Tetragonal HfRu2NiGe2 from first principles

HfRu2NiGe2 was built from ZrPd2NiGe2 (P-4m2; itself made from PdNiGe by substitution) by replacing Zr by Hf, then replacing Pd by Ru.

How was it computed?
The geometry is from PBEsol (VASP, 500 eV cutoff) under symmetry constraints. Values from the machine-learned potential MACE-MPA-0 follow a separate relaxation.

Computing times, on virtual CPUs of a shared AMD EPYC server
Method | k-points | One run
PBEsol (VASP) | 10×10×6 | not given
r2SCAN (GPAW) | 10×10×6 | 3.2 min on 8 CPUs
MS1 (VASP) | 10×10×6 | not given
MACE-MPA-0 | n/a | under 1 s on 1 CPU
One run is the wall time to compute the 6-atom cell from scratch, at fixed geometry with those k-points, plus any analysis of its bands, orbitals and charges, which differs between methods.

A machine-learned potential finds that this structure, once disturbed, distorts and gains at least 119 meV per atom. The properties listed below are for a state with no moment on Ni. The density of states is a broadened average over interpolated bands, and can be 20% or more from the value at the Fermi level itself.

Where are the atoms?
The crystal is tetragonal (P-4m2). Its primitive cell in extended XYZ format, in Å:
6
Lattice="3.6823 0 0 0 3.6823 0 0 0 6.5319" pbc="T T T"
Ni 1.841 1.841 0
Ge 1.841 0 2.008
Ge 0 1.841 4.523
Hf 0 0 0
Ru 1.841 0 4.453
Ru 0 1.841 2.079

What does the calculation predict?
Method | Formation energy (eV/atom) | Volume per atom (Å³) | Density of states at E_F (states/eV per atom)
PBEsol | −0.268 | 14.76 | 0.41
MACE-MPA-0 | −0.256 | 15.25 | n/a

It has no band gap in PBEsol, and the states at the Fermi level are mainly Ru d and Ni d.

What is known of its stability?
At 0 K, MACE-MPA-0 finds almost no stiffness against one strain.